Relaxed structures: HfZrTi3N5

In HfZrTi3N5, every Ti atom was replaced by Cr, Nb or Ru. Each began in the structure of HfZrTi3N5, and the atoms and the lattice relaxed within its symmetry.

HfZrCr3N5 (Imm2), held on the lattice of HfZrTi3N5, spin-polarized, relaxed in PBE (VASP):
{"group": "Imm2", "cell": {"a": 3.103, "b": 4.407, "c": 15.501}, "sites": [["Cr", "2a", 0, 0, 0.4038], ["Cr", "2a", 0, 0, 0.5957], ["Cr", "2a", 0, 0, 0.9991], ["Hf", "2a", 0, 0, 0.1918], ["N", "2b", 0, 0.5, 0.1966], ["N", "2b", 0, 0.5, 0.4107], ["N", "2b", 0, 0.5, 0.5938], ["N", "2b", 0, 0.5, 0.8001], ["N", "2b", 0, 0.5, 0.9996], ["Zr", "2a", 0, 0, 0.8089]]}
